Relaxed structures: BaLa2Ir

Biaxial strain was applied to BaLa2Ir in the (0001) plane. Positive strain is tensile. Indices refer to the conventional cell of the ordered crystal (R-3m). The atoms and the rest of the lattice relaxed, so that the only stress is the imposed one.

BaLa2Ir (R-3m), relaxed in r2SCAN (our DFT code):
{"group": "R-3m", "cell": {"a": 4.292, "c": 31.151}, "sites": [["Ba", "3a", 0, 0, 0], ["Ir", "3b", 0, 0, 0.5], ["La", "6c", 0, 0, 0.2139]]}

BaLa2Ir (R-3m), relaxed in TM (VASP):
{"group": "R-3m", "cell": {"a": 4.234, "c": 30.399}, "sites": [["Ba", "3a", 0, 0, 0], ["Ir", "3b", 0, 0, 0.5], ["La", "6c", 0, 0, 0.2158]]}

BaLa2Ir (R-3m), relaxed in r2SCAN+SOC (our DFT code):
{"group": "R-3m", "cell": {"a": 4.299, "c": 31.085}, "sites": [["Ba", "3a", 0, 0, 0], ["Ir", "3b", 0, 0, 0.5], ["La", "6c", 0, 0, 0.2137]]}

BaLa2Ir (R-3m), relaxed in HSE06 (our DFT code):
{"group": "R-3m", "cell": {"a": 4.301, "c": 31.392}, "sites": [["Ba", "3a", 0, 0, 0], ["Ir", "3b", 0, 0, 0.5], ["La", "6c", 0, 0, 0.2132]]}

BaLa2Ir (R-3m), relaxed in vdW-DF-cx (SIESTA):
{"group": "R-3m", "cell": {"a": 4.178, "c": 29.163}, "sites": [["Ba", "3a", 0, 0, 0], ["Ir", "3b", 0, 0, 0.5], ["La", "6c", 0, 0, 0.2183]]}

BaLa2Ir (R-3m), -1% biaxial strain in the (0001) plane, relaxed in r2SCAN (our DFT code):
{"group": "R-3m", "cell": {"a": 4.249, "c": 31.334}, "sites": [["Ba", "3a", 0, 0, 0], ["Ir", "3b", 0, 0, 0.5], ["La", "6c", 0, 0, 0.2143]]}

BaLa2Ir (R-3m), -1% biaxial strain in the (0001) plane, relaxed in PBEsol (our DFT code):
{"group": "R-3m", "cell": {"a": 4.17, "c": 30.21}, "sites": [["Ba", "3a", 0, 0, 0], ["Ir", "3b", 0, 0, 0.5], ["La", "6c", 0, 0, 0.2162]]}

BaLa2Ir (R-3m), -1% biaxial strain in the (0001) plane, relaxed in TM (VASP):
{"group": "R-3m", "cell": {"a": 4.191, "c": 30.592}, "sites": [["Ba", "3a", 0, 0, 0], ["Ir", "3b", 0, 0, 0.5], ["La", "6c", 0, 0, 0.2162]]}

BaLa2Ir (R-3m), -1% biaxial strain in the (0001) plane, relaxed in r2SCAN+SOC (our DFT code):
{"group": "R-3m", "cell": {"a": 4.256, "c": 31.273}, "sites": [["Ba", "3a", 0, 0, 0], ["Ir", "3b", 0, 0, 0.5], ["La", "6c", 0, 0, 0.2142]]}

BaLa2Ir (R-3m), -1% biaxial strain in the (0001) plane, relaxed in HSE06 (our DFT code):
{"group": "R-3m", "cell": {"a": 4.258, "c": 31.606}, "sites": [["Ba", "3a", 0, 0, 0], ["Ir", "3b", 0, 0, 0.5], ["La", "6c", 0, 0, 0.2136]]}

BaLa2Ir (R-3m), -1% biaxial strain in the (0001) plane, relaxed in vdW-DF-cx (SIESTA):
{"group": "R-3m", "cell": {"a": 4.136, "c": 29.399}, "sites": [["Ba", "3a", 0, 0, 0], ["Ir", "3b", 0, 0, 0.5], ["La", "6c", 0, 0, 0.2188]]}

BaLa2Ir (R-3m), -0.5% biaxial strain in the (0001) plane, relaxed in r2SCAN (our DFT code):
{"group": "R-3m", "cell": {"a": 4.27, "c": 31.25}, "sites": [["Ba", "3a", 0, 0, 0], ["Ir", "3b", 0, 0, 0.5], ["La", "6c", 0, 0, 0.2141]]}

BaLa2Ir (R-3m), -0.5% biaxial strain in the (0001) plane, relaxed in PBEsol (our DFT code):
{"group": "R-3m", "cell": {"a": 4.191, "c": 30.123}, "sites": [["Ba", "3a", 0, 0, 0], ["Ir", "3b", 0, 0, 0.5], ["La", "6c", 0, 0, 0.216]]}

BaLa2Ir (R-3m), -0.5% biaxial strain in the (0001) plane, relaxed in TM (VASP):
{"group": "R-3m", "cell": {"a": 4.212, "c": 30.497}, "sites": [["Ba", "3a", 0, 0, 0], ["Ir", "3b", 0, 0, 0.5], ["La", "6c", 0, 0, 0.216]]}

BaLa2Ir (R-3m), -0.5% biaxial strain in the (0001) plane, relaxed in r2SCAN+SOC (our DFT code):
{"group": "R-3m", "cell": {"a": 4.277, "c": 31.182}, "sites": [["Ba", "3a", 0, 0, 0], ["Ir", "3b", 0, 0, 0.5], ["La", "6c", 0, 0, 0.214]]}

BaLa2Ir (R-3m), -0.5% biaxial strain in the (0001) plane, relaxed in HSE06 (our DFT code):
{"group": "R-3m", "cell": {"a": 4.28, "c": 31.501}, "sites": [["Ba", "3a", 0, 0, 0], ["Ir", "3b", 0, 0, 0.5], ["La", "6c", 0, 0, 0.2134]]}

BaLa2Ir (R-3m), -0.5% biaxial strain in the (0001) plane, relaxed in vdW-DF-cx (SIESTA):
{"group": "R-3m", "cell": {"a": 4.157, "c": 29.281}, "sites": [["Ba", "3a", 0, 0, 0], ["Ir", "3b", 0, 0, 0.5], ["La", "6c", 0, 0, 0.2185]]}

BaLa2Ir (R-3m), +0.5% biaxial strain in the (0001) plane, relaxed in r2SCAN (our DFT code):
{"group": "R-3m", "cell": {"a": 4.313, "c": 31.055}, "sites": [["Ba", "3a", 0, 0, 0], ["Ir", "3b", 0, 0, 0.5], ["La", "6c", 0, 0, 0.2136]]}

BaLa2Ir (R-3m), +0.5% biaxial strain in the (0001) plane, relaxed in PBEsol (our DFT code):
{"group": "R-3m", "cell": {"a": 4.233, "c": 29.94}, "sites": [["Ba", "3a", 0, 0, 0], ["Ir", "3b", 0, 0, 0.5], ["La", "6c", 0, 0, 0.2155]]}

BaLa2Ir (R-3m), +0.5% biaxial strain in the (0001) plane, relaxed in TM (VASP):
{"group": "R-3m", "cell": {"a": 4.255, "c": 30.298}, "sites": [["Ba", "3a", 0, 0, 0], ["Ir", "3b", 0, 0, 0.5], ["La", "6c", 0, 0, 0.2156]]}

BaLa2Ir (R-3m), +0.5% biaxial strain in the (0001) plane, relaxed in r2SCAN+SOC (our DFT code):
{"group": "R-3m", "cell": {"a": 4.32, "c": 30.982}, "sites": [["Ba", "3a", 0, 0, 0], ["Ir", "3b", 0, 0, 0.5], ["La", "6c", 0, 0, 0.2135]]}

BaLa2Ir (R-3m), +0.5% biaxial strain in the (0001) plane, relaxed in HSE06 (our DFT code):
{"group": "R-3m", "cell": {"a": 4.323, "c": 31.279}, "sites": [["Ba", "3a", 0, 0, 0], ["Ir", "3b", 0, 0, 0.5], ["La", "6c", 0, 0, 0.213]]}

BaLa2Ir (R-3m), +0.5% biaxial strain in the (0001) plane, relaxed in vdW-DF-cx (SIESTA):
{"group": "R-3m", "cell": {"a": 4.199, "c": 29.044}, "sites": [["Ba", "3a", 0, 0, 0], ["Ir", "3b", 0, 0, 0.5], ["La", "6c", 0, 0, 0.2181]]}

BaLa2Ir (R-3m), +1% biaxial strain in the (0001) plane, relaxed in r2SCAN (our DFT code):
{"group": "R-3m", "cell": {"a": 4.335, "c": 30.95}, "sites": [["Ba", "3a", 0, 0, 0], ["Ir", "3b", 0, 0, 0.5], ["La", "6c", 0, 0, 0.2134]]}

BaLa2Ir (R-3m), +1% biaxial strain in the (0001) plane, relaxed in PBEsol (our DFT code):
{"group": "R-3m", "cell": {"a": 4.254, "c": 29.845}, "sites": [["Ba", "3a", 0, 0, 0], ["Ir", "3b", 0, 0, 0.5], ["La", "6c", 0, 0, 0.2153]]}

BaLa2Ir (R-3m), +1% biaxial strain in the (0001) plane, relaxed in TM (VASP):
{"group": "R-3m", "cell": {"a": 4.276, "c": 30.194}, "sites": [["Ba", "3a", 0, 0, 0], ["Ir", "3b", 0, 0, 0.5], ["La", "6c", 0, 0, 0.2154]]}

BaLa2Ir (R-3m), +1% biaxial strain in the (0001) plane, relaxed in r2SCAN+SOC (our DFT code):
{"group": "R-3m", "cell": {"a": 4.342, "c": 30.871}, "sites": [["Ba", "3a", 0, 0, 0], ["Ir", "3b", 0, 0, 0.5], ["La", "6c", 0, 0, 0.2133]]}

BaLa2Ir (R-3m), +1% biaxial strain in the (0001) plane, relaxed in HSE06 (our DFT code):
{"group": "R-3m", "cell": {"a": 4.344, "c": 31.164}, "sites": [["Ba", "3a", 0, 0, 0], ["Ir", "3b", 0, 0, 0.5], ["La", "6c", 0, 0, 0.2129]]}

BaLa2Ir (R-3m), +1% biaxial strain in the (0001) plane, relaxed in vdW-DF-cx (SIESTA):
{"group": "R-3m", "cell": {"a": 4.22, "c": 28.925}, "sites": [["Ba", "3a", 0, 0, 0], ["Ir", "3b", 0, 0, 0.5], ["La", "6c", 0, 0, 0.2179]]}

BaLa2Ir (R-3m), +1% biaxial strain in the (0001) plane, other dimensions held, relaxed in r2SCAN (our DFT code):
{"group": "R-3m", "cell": {"a": 4.335, "c": 31.151}, "sites": [["Ba", "3a", 0, 0, 0], ["Ir", "3b", 0, 0, 0.5], ["La", "6c", 0, 0, 0.2132]]}

BaLa2Ir (R-3m), +1% biaxial strain in the (0001) plane, other dimensions held, relaxed in PBEsol (our DFT code):
{"group": "R-3m", "cell": {"a": 4.254, "c": 30.033}, "sites": [["Ba", "3a", 0, 0, 0], ["Ir", "3b", 0, 0, 0.5], ["La", "6c", 0, 0, 0.2151]]}

BaLa2Ir (R-3m), +1% biaxial strain in the (0001) plane, other dimensions held, relaxed in TM (VASP):
{"group": "R-3m", "cell": {"a": 4.276, "c": 30.399}, "sites": [["Ba", "3a", 0, 0, 0], ["Ir", "3b", 0, 0, 0.5], ["La", "6c", 0, 0, 0.2151]]}

BaLa2Ir (R-3m), +1% biaxial strain in the (0001) plane, other dimensions held, relaxed in r2SCAN+SOC (our DFT code):
{"group": "R-3m", "cell": {"a": 4.342, "c": 31.086}, "sites": [["Ba", "3a", 0, 0, 0], ["Ir", "3b", 0, 0, 0.5], ["La", "6c", 0, 0, 0.2131]]}

BaLa2Ir (R-3m), +1% biaxial strain in the (0001) plane, other dimensions held, relaxed in HSE06 (our DFT code):
{"group": "R-3m", "cell": {"a": 4.344, "c": 31.387}, "sites": [["Ba", "3a", 0, 0, 0], ["Ir", "3b", 0, 0, 0.5], ["La", "6c", 0, 0, 0.2126]]}

BaLa2Ir (R-3m), +1% biaxial strain in the (0001) plane, other dimensions held, relaxed in vdW-DF-cx (SIESTA):
{"group": "R-3m", "cell": {"a": 4.22, "c": 29.167}, "sites": [["Ba", "3a", 0, 0, 0], ["Ir", "3b", 0, 0, 0.5], ["La", "6c", 0, 0, 0.2176]]}
